Magnetic moments of Mn7CrP2As4 (Cm)

The starting structure is that of Mn4As3 (C2/m), with the Mn on one of its sites replaced by Cr, and the As on one of its sites replaced by P.

Method
VASP relaxed the atoms and the lattice in PBE, with PBE PAW potentials (P, Cr_pv, Mn_pv, As), a 520 eV cutoff, Gaussian smearing of 0.1 eV and 8×8×2 k-points along the computed cell's own vectors. The spins are collinear and spin–orbit coupling is left out, so no moment has an orbital part. An atom's moment is the part within a sphere round it, so the atoms' moments needn't add up to the cell's. In a test, such moments on V to Ni lay typically 0.2 to 0.4 μB from measured ordered moments. In a test, a search of spin orders like the one below ended with antiparallel spins for three in four known antiferromagnets, and with parallel ones for seven in eight ferromagnets.

Computing times, on virtual CPUs of a shared server
Method | k-points | Work | Runs | Total CPU time
PBE (VASP) | 8×8×2 | 1 cell of 28 atoms, relaxed | 12 | 26 h
A total includes any relaxation, mostly from another method's geometry, and further runs for band edges, spin states, other properties or references, whose cells and meshes can differ.

The relaxed crystal lies within 0.1 Å of the higher symmetry C2/m. In a test of crystals so near a higher symmetry, about one in twenty had stopped over 1 meV per atom short of its minimum. The PBE formation energy is against the pure elements, each relaxed by the same method, and has no fitted corrections. In a test on known compounds, such values lay typically 0.05 eV per atom from measured enthalpies, and over 0.18 in one case of ten. It doesn't show whether the crystal is stable against other compounds.

Structure
The crystal is monoclinic (Cm). Its 28-atom cell in fractional coordinates:
a, b, c = 3.331, 6.763, 17.593 Å; α, β, γ = 99.8°, 90°, 104.26°
P 0.9373 0.8746 0.3666
P 0.0626 0.1252 0.1326
P 0.9373 0.8746 0.8666
P 0.0626 0.1252 0.6326
Cr 0.9999 0.9997 0.9999
Cr 0.9999 0.9997 0.4999
Mn 0.7829 0.5657 0.4021
Mn 0.2174 0.4348 0.0986
Mn 0.6562 0.3124 0.2141
Mn 0.3444 0.6887 0.2858
Mn 0.5607 0.1214 0.3724
Mn 0.4398 0.8796 0.1269
Mn 0.0006 0.0012 0.25
Mn 0.7829 0.5657 0.9021
Mn 0.2174 0.4348 0.5986
Mn 0.6562 0.3124 0.7141
Mn 0.3444 0.6887 0.7858
Mn 0.5607 0.1214 0.8724
Mn 0.4398 0.8796 0.6269
Mn 0.0006 0.0012 0.75
As 0.8258 0.6517 0.1746
As 0.1749 0.3498 0.3252
As 0.6514 0.3028 0.5004
As 0.3462 0.6924 0.0008
As 0.8258 0.6517 0.6746
As 0.1749 0.3498 0.8252
As 0.6514 0.3028 0.0004
As 0.3462 0.6924 0.5008

Spin moments in μB, in the same order of atoms:
PBE: −0.08 −0.11 0.08 0.11 1.58 −1.58 1.93 1.84 2.60 2.60 2.16 2.10 2.38 −1.93 −1.84 −2.60 −2.60 −2.16 −2.10 −2.38 −0.09 −0.09 0.03 −0.03 0.09 0.09 −0.03 0.03

Results
Property | Method and value
Net spin moment of the 28-atom cell | PBE gives 0.00 μB
Formation energy | PBE gives −0.295 eV/atom
Volume | PBE gives 13.50 Å³ per atom

In PBE the state given has antiparallel spins that cancel, and no gap or one of under 0.1 eV. Its spins started with sizes of 3 μB on Cr and 4 μB on Mn. The cell was doubled to hold this order. The crystal was first relaxed from a start with parallel spins, and two other patterns of signs were then tried at that geometry. The lower lay 2 meV per atom of Cr or Mn below the first state, so it was relaxed in its turn and is the one given. The first had parallel spins, with a net moment of 31.88 μB for this cell. So small a difference leaves the true order open. The relaxation kept the symmetry of the atoms and their starting spins. Any distortions of under 0.02 Å were then averaged out. The crystal started in the space group C2/m and ended in Cm. That change may belong to this one state at 0 K, and need not be seen in a sample.